Relaxed structures: Al3P2As

One point defect at a time was put into Al3P2As: Al vacancy (site 1 of 4); As-on-Al antisite (site 2 of 4); Al vacancy (site 4 of 4). The perfect cell has 48 atoms. Its lattice was held, and the atoms relaxed.

A neutral Al vacancy (site 1 of 4) in Al3P2As (P-4m2), 48-atom cell, spin-polarized, relaxed in r2SCAN:
{"group": "I-4m2", "cell": {"a": 7.842, "c": 33.254}, "sites": [["Al", "2b", 0, 0, 0.5], ["Al", "4e", 0, 0, 0.1627], ["Al", "4e", 0, 0, 0.3357], ["Al", "4f", 0, 0.5, 0.0045], ["Al", "4f", 0, 0.5, 0.1616], ["Al", "4f", 0, 0.5, 0.6639], ["Al", "8h", 0.2488, 0.2512, 0.25], ["Al", "16j", 0.2454, 0.252, 0.5816], ["As", "8i", 0, 0.2483, 0.7931], ["As", "8i", 0, 0.2532, 0.2937], ["P", "8i", 0, 0.2451, 0.4579], ["P", "8i", 0, 0.2477, 0.1213], ["P", "8i", 0, 0.249, 0.624], ["P", "8i", 0, 0.2749, 0.9585]]}

A neutral Al vacancy (site 1 of 4) in Al3P2As (P-4m2), 48-atom cell, spin-polarized, relaxed in PBEsol:
{"group": "I-4m2", "cell": {"a": 7.834, "c": 33.2}, "sites": [["Al", "2b", 0, 0, 0.5], ["Al", "4e", 0, 0, 0.1622], ["Al", "4e", 0, 0, 0.3376], ["Al", "4f", 0, 0.5, 0.0027], ["Al", "4f", 0, 0.5, 0.1614], ["Al", "4f", 0, 0.5, 0.6628], ["Al", "8h", 0.2493, 0.2507, 0.25], ["Al", "16j", 0.2457, 0.2509, 0.9199], ["As", "8i", 0, 0.249, 0.7935], ["As", "8i", 0, 0.2515, 0.2941], ["P", "8i", 0, 0.2469, 0.4585], ["P", "8i", 0, 0.2484, 0.121], ["P", "8i", 0, 0.2514, 0.622], ["P", "8i", 0, 0.256, 0.9615]]}

A neutral As-on-Al antisite (site 2 of 4) in Al3P2As (P-4m2), 48-atom cell, relaxed in r2SCAN:
48
Lattice="0 7.8419 0 -7.8419 0 0 3.921 3.921 16.6269" pbc="T T T"
P -1.96 3.927 1.344
P -5.881 4.024 1.281
P -5.881 7.739 1.281
P -1.96 7.836 1.344
As -5.881 1.96 2.708
Al -1.96 1.96 2.681
Al -5.881 5.881 2.729
Al -1.96 5.881 2.705
P -3.812 1.96 4.134
P -0.109 1.96 4.134
P -3.915 5.881 4.069
P -0.006 5.881 4.069
Al -3.904 3.935 5.44
Al -0.017 3.935 5.44
Al -3.904 7.828 5.44
Al -0.017 7.828 5.44
As -5.881 3.92 6.864
As -1.96 3.934 6.903
As -5.881 7.843 6.864
As -1.96 7.829 6.903
Al 1.96 1.96 8.316
Al 1.96 5.881 8.313
Al -1.96 9.802 8.328
Al -1.96 5.881 8.353
As -3.93 5.881 9.771
As 0.009 5.881 9.771
As -3.924 9.802 9.767
As 0.003 9.802 9.767
Al -3.923 3.922 11.211
Al 0.002 3.922 11.211
Al -3.923 7.841 11.211
Al 0.002 7.841 11.211
P -1.96 3.923 12.561
P 1.96 3.928 12.558
P -1.96 7.839 12.561
P 1.96 7.835 12.558
Al -1.96 5.881 13.917
Al 1.96 5.881 13.918
Al -1.96 9.802 13.908
Al 1.96 9.802 13.886
P -3.933 9.802 15.238
P 0.012 9.802 15.238
P -3.921 5.881 15.272
P 0 5.881 15.272
Al 0.014 7.856 16.602
Al 3.907 7.856 16.602
Al 0.014 11.749 16.602
Al 3.907 11.749 16.602

A neutral As-on-Al antisite (site 2 of 4) in Al3P2As (P-4m2), 48-atom cell, relaxed in PBEsol:
48
Lattice="0 7.8341 0 -7.8341 0 0 3.917 3.917 16.5998" pbc="T T T"
P -1.959 3.925 1.338
P -5.876 4.013 1.289
P -5.876 7.738 1.289
P -1.959 7.826 1.338
As -5.876 1.959 2.7
Al -1.959 1.959 2.665
Al -5.876 5.876 2.729
Al -1.959 5.876 2.697
P -3.815 1.959 4.11
P -0.102 1.959 4.11
P -3.909 5.876 4.058
P -0.008 5.876 4.058
Al -3.9 3.929 5.421
Al -0.017 3.929 5.421
Al -3.9 7.822 5.421
Al -0.017 7.822 5.421
As -5.876 3.915 6.847
As -5.876 7.836 6.847
As -1.959 3.927 6.886
As -1.959 7.824 6.886
Al 1.959 1.959 8.302
Al -5.876 5.876 8.296
Al -1.959 5.876 8.337
Al -1.959 9.793 8.315
As -3.928 5.876 9.756
As 0.011 5.876 9.756
As -3.921 9.793 9.755
As 0.004 9.793 9.755
Al -3.919 3.919 11.2
Al 0.002 3.919 11.2
Al -3.919 7.832 11.2
Al 0.002 7.832 11.2
P -1.959 3.92 12.546
P 1.959 3.925 12.545
P -1.959 7.831 12.546
P 1.959 7.826 12.545
Al -1.959 5.876 13.899
Al 1.959 5.876 13.902
Al -1.959 9.793 13.889
Al 1.959 9.793 13.869
P -3.927 9.793 15.218
P 0.009 9.793 15.218
P -3.916 5.876 15.251
P -0.001 5.876 15.251
Al 0.012 7.848 16.578
Al 3.905 7.848 16.578
Al 0.012 11.738 16.578
Al 3.905 11.738 16.578

A neutral Al vacancy (site 4 of 4) in Al3P2As (P-4m2), 48-atom cell, spin-polarized, relaxed in r2SCAN:
{"group": "I-4m2", "cell": {"a": 7.842, "c": 33.254}, "sites": [["Al", "2d", 0, 0.5, 0.75], ["Al", "4e", 0, 0, 0.0801], ["Al", "4e", 0, 0, 0.2554], ["Al", "4e", 0, 0, 0.4175], ["Al", "4f", 0, 0.5, 0.0814], ["Al", "4f", 0, 0.5, 0.5799], ["Al", "8g", 0.2487, 0.2487, 0.5], ["Al", "16j", 0.2451, 0.2472, 0.8377], ["As", "8i", 0, 0.2286, 0.2065], ["As", "8i", 0, 0.2558, 0.7047], ["P", "8i", 0, 0.2472, 0.5408], ["P", "8i", 0, 0.2507, 0.8798], ["P", "8i", 0, 0.2516, 0.0402], ["P", "8i", 0, 0.2524, 0.3771]]}

A neutral Al vacancy (site 4 of 4) in Al3P2As (P-4m2), 48-atom cell, spin-polarized, relaxed in PBEsol:
{"group": "I-4m2", "cell": {"a": 7.834, "c": 33.2}, "sites": [["Al", "2d", 0, 0.5, 0.75], ["Al", "4e", 0, 0, 0.0814], ["Al", "4e", 0, 0, 0.2522], ["Al", "4e", 0, 0, 0.4176], ["Al", "4f", 0, 0.5, 0.0817], ["Al", "4f", 0, 0.5, 0.5825], ["Al", "8g", 0.2495, 0.2495, 0.5], ["Al", "16j", 0.2435, 0.2511, 0.1644], ["As", "8i", 0, 0.2525, 0.7057], ["As", "8i", 0, 0.261, 0.2114], ["P", "8i", 0, 0.2469, 0.877], ["P", "8i", 0, 0.2496, 0.5413], ["P", "8i", 0, 0.2505, 0.0407], ["P", "8i", 0, 0.2516, 0.377]]}
